Computed properties of HfPd3Zn2 (P4/mmm)

This crystal was derived from NbPd3Zn2 (P4/mmm) by replacing Nb by Hf.

How was it computed?
The geometry is from r2SCAN (500 eV cutoff) under symmetry constraints. Values from PBEsol follow a separate relaxation.

Computing times, on virtual CPUs of a shared Intel Xeon server
Method | k-points | One run
r2SCAN | 13×13×4 | 1.8 min on 1 CPU
PBEsol | 13×13×4 | 75 s on 1 CPU
r2SCAN+D3(BJ) | 13×13×4 | 57 s on 1 CPU
HSE06 | 11×11×3 | 80 s on 6 CPUs
One run is the wall time to compute the 6-atom cell from scratch, at fixed geometry with those k-points, plus any analysis of its bands, orbitals and charges, which differs between methods.

The cell's proportions changed by 46% as it relaxed. The plasma energy is the unscreened one, from the bands' slopes on the Fermi surface, which was sampled on a fine grid of its own, and not on the k-mesh. It is not the plasmon's energy, which is shifted by transitions between bands. Among metals that have been measured, Drude fits to optical data mostly come within 10% of such values for simple and noble metals. They are up to about 40% lower for transition metals and their compounds, and lower still for strongly correlated ones. The mean over directions is a root mean square. Spin-orbit coupling can matter with Hf: in tests on metals with 5d elements, it lowered the plasma energy by 5% typically and 17% at most. The product ρλ of resistivity and mean free path follows from the Fermi surface alone, which was sampled on a fine grid of its own, and not on the k-mesh. It assumes one mean free path λ for all electrons, and gives neither ρ nor λ by itself. The smaller it is, the less resistivity a thin film's or wire's surfaces add. As a guide to real films it is rough: among metals that have been measured, fits to resistivity against thickness match it for some, and are larger for most, at times tenfold. The mean over directions is a harmonic one, and can be far from the value in any one direction: here the values in the basal plane and along c differ by a factor of up to 1.9. Spin-orbit coupling can matter with Hf: in tests on W and Pt, it raised ρλ by 10 to 25%.

Where are the atoms?
Tetragonal, P4/mmm (No. 123), with a = 3.298 Å, c = 8.559 Å
Zn 2g (0, 0, 0.346)
Hf 1a (0, 0, 0)
Pd 1d (1/2, 1/2, 1/2), 2h (1/2, 1/2, 0.176)

What does the calculation predict?
Property | r2SCAN | PBEsol
Formation energy (eV/atom) | −0.611 | −0.597
Volume per atom (Å³) | 15.52 | 15.24
Drude plasma energy (mean over directions), in eV | 5.51 | 5.40
Resistivity times mean free path, ρλ (mean over directions), in 10⁻¹⁶ Ω m² | 11.4 | 11.3

It has no band gap in r2SCAN. It has none in HSE06 either.

What is known of its stability?
At 0 K, PBEsol finds an imaginary vibration in a supercell of 192 atoms, which may only come from too few k-points.